Relaxed structures: MgY2Rh4P3

In MgY2Rh4P3, one P atom in 9 (8-fold site) was replaced by As or Sb. All runs used one cell of 30 atoms, in which the atoms and the lattice relaxed.

MgY2Rh4P3 (C222), relaxed in r2SCAN:
{"group": "C222", "cell": {"a": 5.541, "b": 5.542, "c": 10.662}, "sites": [["Mg", "2a", 0, 0, 0], ["P", "2b", 0, 0.5, 0], ["P", "4k", 0.25, 0.25, 0.3697], ["Rh", "2c", 0, 0.5, 0.5], ["Rh", "2d", 0, 0, 0.5], ["Rh", "4k", 0.25, 0.25, 0.1577], ["Y", "4k", 0.25, 0.25, 0.7386]]}

MgY2Rh4P3 (started in C222), relaxed in PBEsol (doubtful: it relaxed to a cell whose proportions differ from the given one's by over 8%):
{"group": "P-4m2", "cell": {"a": 3.896, "c": 10.571}, "sites": [["Mg", "1a", 0, 0, 0], ["P", "1b", 0.5, 0.5, 0], ["P", "2g", 0, 0.5, 0.3692], ["Rh", "1c", 0.5, 0.5, 0.5], ["Rh", "1d", 0, 0, 0.5], ["Rh", "2g", 0, 0.5, 0.156], ["Y", "2g", 0, 0.5, 0.738]]}

As substituting for P (8-fold site) in MgY2Rh4P3 (C222), 1 in 9, relaxed in r2SCAN:
{"group": "C222", "cell": {"a": 5.546, "b": 16.635, "c": 10.736}, "sites": [["As", "2b", 0, 0.5, 0], ["Mg", "2a", 0, 0, 0], ["Mg", "4g", 0, 0.3318, 0], ["P", "4g", 0, 0.1671, 0], ["P", "4k", 0.25, 0.25, 0.3705], ["P", "8l", 0.2495, 0.0833, 0.6292], ["Rh", "2c", 0, 0.5, 0.5], ["Rh", "2d", 0, 0, 0.5], ["Rh", "4h", 0, 0.1667, 0.5], ["Rh", "4h", 0, 0.3333, 0.5], ["Rh", "4k", 0.25, 0.25, 0.1599], ["Rh", "8l", 0.242, 0.0861, 0.8391], ["Y", "4k", 0.25, 0.25, 0.7369], ["Y", "8l", 0.2478, 0.4168, 0.2627]]}

As substituting for P (8-fold site) in MgY2Rh4P3 (C222), 1 in 9, relaxed in PBEsol (doubtful: it relaxed to a cell whose proportions differ from the given one's by over 8%):
{"group": "C222", "cell": {"a": 5.514, "b": 16.539, "c": 10.646}, "sites": [["As", "2b", 0, 0.5, 0], ["Mg", "2a", 0, 0, 0], ["Mg", "4g", 0, 0.332, 0], ["P", "4g", 0, 0.1672, 0], ["P", "4k", 0.25, 0.25, 0.37], ["P", "8l", 0.2495, 0.0832, 0.6296], ["Rh", "2c", 0, 0.5, 0.5], ["Rh", "2d", 0, 0, 0.5], ["Rh", "4h", 0, 0.1667, 0.5], ["Rh", "4h", 0, 0.3333, 0.5], ["Rh", "4k", 0.25, 0.25, 0.1582], ["Rh", "8l", 0.2406, 0.0864, 0.8405], ["Y", "4k", 0.25, 0.25, 0.7364], ["Y", "8l", 0.2471, 0.417, 0.2633]]}

Sb substituting for P (8-fold site) in MgY2Rh4P3 (C222), 1 in 9, relaxed in r2SCAN:
{"group": "C222", "cell": {"a": 5.577, "b": 16.717, "c": 10.771}, "sites": [["Mg", "2a", 0, 0, 0], ["Mg", "4g", 0, 0.3272, 0], ["P", "4g", 0, 0.1677, 0], ["P", "4k", 0.25, 0.25, 0.3722], ["P", "8l", 0.2495, 0.083, 0.6289], ["Rh", "2c", 0, 0.5, 0.5], ["Rh", "2d", 0, 0, 0.5], ["Rh", "4h", 0, 0.1665, 0.5], ["Rh", "4h", 0, 0.3334, 0.5], ["Rh", "4k", 0.25, 0.25, 0.1631], ["Rh", "8l", 0.2363, 0.0892, 0.8383], ["Sb", "2b", 0, 0.5, 0], ["Y", "4k", 0.25, 0.25, 0.7339], ["Y", "8l", 0.2473, 0.4164, 0.2648]]}

Sb substituting for P (8-fold site) in MgY2Rh4P3 (C222), 1 in 9, relaxed in PBEsol (doubtful: it relaxed to a cell whose proportions differ from the given one's by over 8%):
{"group": "C222", "cell": {"a": 5.54, "b": 16.608, "c": 10.698}, "sites": [["Mg", "2a", 0, 0, 0], ["Mg", "4g", 0, 0.3277, 0], ["P", "4g", 0, 0.1678, 0], ["P", "4k", 0.25, 0.25, 0.3717], ["P", "8l", 0.2494, 0.083, 0.6291], ["Rh", "2c", 0, 0.5, 0.5], ["Rh", "2d", 0, 0, 0.5], ["Rh", "4h", 0, 0.1665, 0.5], ["Rh", "4h", 0, 0.3334, 0.5], ["Rh", "4k", 0.25, 0.25, 0.1615], ["Rh", "8l", 0.2342, 0.0897, 0.8392], ["Sb", "2b", 0, 0.5, 0], ["Y", "4k", 0.25, 0.25, 0.7332], ["Y", "8l", 0.2463, 0.4166, 0.2657]]}
